Computed properties of Mg2Cd2SSeTe2 (Pmm2)

Mg2Cd2SSeTe2 was derived from Cd4SSeTe2 (Pmm2; itself made from Cd2SeTe by substitution) by replacing 50% of the Cd by Mg in an ordered pattern.

VASP relaxed the cell in PBEsol, with PBE PAW potentials (Mg, S, Se, Cd, Te), a 450 eV cutoff, Gaussian smearing of 0.02 eV. That geometry also served for the hybrid HSE03 (VASP) and LAK (VASP). A copy was also relaxed with the machine-learned potential PET-MAD-S 1.6+D3(BJ).

Computing times, on virtual CPUs of a shared server
Method | k-points | One run
PBEsol (VASP) | 6×3×4 | 1.9 min on 1 CPU
LAK (VASP) | 6×3×4 | 7 min on 1 CPU
HSE03 (VASP) | 3×2×2 | 5.6 min on 1 CPU
PET-MAD-S 1.6+D3(BJ) | n/a | under 1 s on 1 CPU
One run is the wall time to compute the 8-atom cell from scratch, at fixed geometry with those k-points, plus any analysis of its bands, orbitals and charges, which differs between methods.

Spin-orbit coupling is left out of the properties listed below, though the crystal holds Te. The formation energy's elemental references include the S8 molecule.

Orthorhombic, Pmm2 (No. 25), with a = 4.388 Å, b = 8.767 Å, c = 6.090 Å
S 1c (1/2, 0, 0.012)
Se 1d (1/2, 1/2, 0.009)
Mg 1a (0, 0, 0.207), 1b (0, 1/2, 0.233)
Cd 2h (1/2, 0.242, 0.774)
Te 2g (0, 0.244, 0.495)

Cd has 1 S at 2.57, 1 Se at 2.68 and 2 Te at 2.78 Å.

At 0 K, PBEsol finds no imaginary vibration at the zone centre.

Property | Method and value
Band gap (eV) | PBEsol gives 1.11, HSE03 gives 1.86, LAK gives 1.91
Formation energy (eV/atom) | PBEsol gives −0.746, PET-MAD-S 1.6+D3(BJ) gives −0.972
Volume per atom (Å³) | PBEsol gives 29.29, PET-MAD-S 1.6+D3(BJ) gives 29.28
Bulk modulus (GPa) | PBEsol gives 45, PET-MAD-S 1.6+D3(BJ) gives 45
Harmonic-mean electron mass (m_e) | PBEsol gives 0.140, LAK gives 0.205
Shear modulus (GPa) | PBEsol gives 14, PET-MAD-S 1.6+D3(BJ) gives 15

In PBEsol the gap is direct; the valence edge is mainly Te p.